Relaxed structures: CdTe

In CdTe, one Cd atom in 18 was replaced by Be or Gd. All runs used one cell of 36 atoms, in which the atoms and the lattice relaxed.

Be substituting for Cd in CdTe (P63mc), 1 in 18, relaxed in r2SCAN (VASP):
{"group": "R3m", "cell": {"a": 13.79, "c": 22.642}, "sites": [["Be", "3a", 0, 0, 0.7779], ["Cd", "3a", 0, 0, 0.1129], ["Cd", "3a", 0, 0, 0.4439], ["Cd", "9b", 0.1089, 0.2177, 0.615], ["Cd", "9b", 0.1089, 0.2178, 0.94], ["Cd", "9b", 0.1103, 0.5552, 0.944], ["Cd", "18c", 0.0049, 0.3373, 0.4446], ["Te", "3a", 0, 0, 0.3193], ["Te", "3a", 0, 0, 0.6668], ["Te", "3a", 0, 0, 0.9877], ["Te", "9b", 0.0996, 0.1991, 0.8143], ["Te", "9b", 0.109, 0.5545, 0.819], ["Te", "9b", 0.1105, 0.221, 0.4891], ["Te", "18c", 0.001, 0.3358, 0.6523]]}

Be substituting for Cd in CdTe (P63mc), 1 in 18, relaxed in PBEsol (VASP):
{"group": "R3m", "cell": {"a": 13.652, "c": 22.408}, "sites": [["Be", "3a", 0, 0, 0.1113], ["Cd", "3a", 0, 0, 0.4465], ["Cd", "3a", 0, 0, 0.7771], ["Cd", "9b", 0.1088, 0.2176, 0.9484], ["Cd", "9b", 0.1088, 0.2177, 0.2731], ["Cd", "9b", 0.1101, 0.555, 0.2775], ["Cd", "18c", 0.0048, 0.3373, 0.778], ["Te", "3a", 0, 0, 0.0002], ["Te", "3a", 0, 0, 0.3212], ["Te", "3a", 0, 0, 0.6525], ["Te", "9b", 0.0996, 0.1991, 0.1474], ["Te", "9b", 0.1089, 0.5544, 0.1524], ["Te", "9b", 0.1104, 0.2209, 0.8224], ["Te", "18c", 0.0012, 0.336, 0.9857]]}
